Relaxed structures: Ru3Co3Cu2

In Ru3Co3Cu2, a fraction x of the Cu atoms was replaced by Ni. Every composition used one cell of 16 atoms with 4 of these sites, and the atoms and the lattice relaxed.

Ru3Co3Cu2 (Pmm2), spin-polarized, relaxed in PBEsol:
{"group": "Pmm2", "cell": {"a": 4.147, "b": 5.11, "c": 4.473}, "sites": [["Co", "1c", 0.5, 0, 0.6657], ["Co", "2g", 0, 0.2508, 0.8301], ["Cu", "1a", 0, 0, 0.3497], ["Cu", "1d", 0.5, 0.5, 0.6676], ["Ru", "1b", 0, 0.5, 0.3394], ["Ru", "2h", 0.5, 0.24, 0.1587]]}

Ru3Co3Cu2 (Pmm2), spin-polarized, relaxed in r2SCAN (doubtful):
{"group": "Pmm2", "cell": {"a": 4.239, "b": 5.182, "c": 4.48}, "sites": [["Co", "1c", 0.5, 0, 0.6722], ["Co", "2g", 0, 0.2423, 0.8256], ["Cu", "1a", 0, 0, 0.3373], ["Cu", "1d", 0.5, 0.5, 0.6707], ["Ru", "1b", 0, 0.5, 0.3359], ["Ru", "2h", 0.5, 0.2452, 0.1663]]}

Ru6Co6Cu3Ni (Fmm2), spin-polarized, relaxed in r2SCAN (doubtful):
{"group": "Fmm2", "cell": {"a": 8.442, "b": 10.327, "c": 8.949}, "sites": [["Co", "8c", 0, 0.2499, 0.1635], ["Co", "16e", 0.2483, 0.1279, 0.5873], ["Cu", "4a", 0, 0, 0.1647], ["Cu", "8b", 0.25, 0.25, 0.3313], ["Ni", "4a", 0, 0, 0.666], ["Ru", "8c", 0, 0.1273, 0.4188], ["Ru", "8c", 0, 0.1273, 0.9148], ["Ru", "8d", 0.2485, 0, 0.8316]]}

Ru3Co3CuNi (Pmm2), spin-polarized, relaxed in PBEsol:
{"group": "Pmm2", "cell": {"a": 4.124, "b": 5.107, "c": 4.452}, "sites": [["Co", "1c", 0.5, 0, 0.667], ["Co", "2g", 0, 0.2508, 0.8272], ["Cu", "1a", 0, 0, 0.347], ["Ni", "1d", 0.5, 0.5, 0.6697], ["Ru", "1b", 0, 0.5, 0.3415], ["Ru", "2h", 0.5, 0.2422, 0.1601]]}

Ru3Co3CuNi (Pmm2), spin-polarized, relaxed in r2SCAN (doubtful):
{"group": "Pmm2", "cell": {"a": 4.2, "b": 5.152, "c": 4.471}, "sites": [["Co", "1c", 0.5, 0, 0.6733], ["Co", "2g", 0, 0.2458, 0.8251], ["Cu", "1a", 0, 0, 0.3373], ["Ni", "1d", 0.5, 0.5, 0.6681], ["Ru", "1b", 0, 0.5, 0.3381], ["Ru", "2h", 0.5, 0.2464, 0.1664]]}

Ru3Co3Ni2 (Pmm2), spin-polarized, relaxed in PBEsol:
{"group": "Pmm2", "cell": {"a": 4.094, "b": 5.116, "c": 4.423}, "sites": [["Co", "1c", 0.5, 0, 0.6666], ["Co", "2g", 0, 0.246, 0.8252], ["Ni", "1a", 0, 0, 0.3418], ["Ni", "1d", 0.5, 0.5, 0.6738], ["Ru", "1b", 0, 0.5, 0.3403], ["Ru", "2h", 0.5, 0.2431, 0.1635]]}

Ru3Co3Ni2 (Pmm2), spin-polarized, relaxed in r2SCAN (doubtful):
{"group": "Pmm2", "cell": {"a": 4.15, "b": 5.152, "c": 4.456}, "sites": [["Co", "1c", 0.5, 0, 0.6713], ["Co", "2g", 0, 0.2414, 0.8248], ["Ni", "1a", 0, 0, 0.3333], ["Ni", "1d", 0.5, 0.5, 0.6721], ["Ru", "1b", 0, 0.5, 0.3382], ["Ru", "2h", 0.5, 0.2467, 0.1677]]}
